Relaxed structures: GeSiO4

In GeSiO4, one O atom in 16 (site 1 of 4) was replaced by N or F. All runs used one cell of 24 atoms, in which the atoms and the lattice relaxed.

F substituting for O (site 1 of 4) in GeSiO4 (P21), 1 in 16, spin-polarized, relaxed in PBEsol (GPAW) (doubtful):
24
Lattice="4.9376 4.9657 -0.1174 5.0929 -5.1222 -0.1715 -4.8145 0.0373 -7.2161" pbc="T T T"
O 0.447 -4.556 -7.152
O 0.048 0.548 -6.977
F 3.531 -1.336 -6.764
Si 0.042 3.992 -6.679
Si -0.187 -0.974 -6.424
O -1.784 -1.131 -6.056
O 0.591 3.689 -5.167
O 0.613 -1.238 -5.033
Ge 2.281 3.394 -4.706
Ge 2.289 -1.486 -4.432
O 2.463 1.672 -4.325
O 2.26 -3.272 -4.146
O 2.727 4.194 -3.2
Ge 2.9 -4.184 -2.787
O 2.343 -0.707 -2.788
Ge 2.781 1.008 -2.704
O 4.575 -3.754 -2.436
O 4.51 1.159 -2.389
O 6.951 0.933 -1.386
O 1.923 1.776 -1.369
Si 5.444 -3.445 -1.082
Si 5.41 1.366 -1.039
O 5.409 2.941 -0.597
O 5.027 -2.02 -0.424
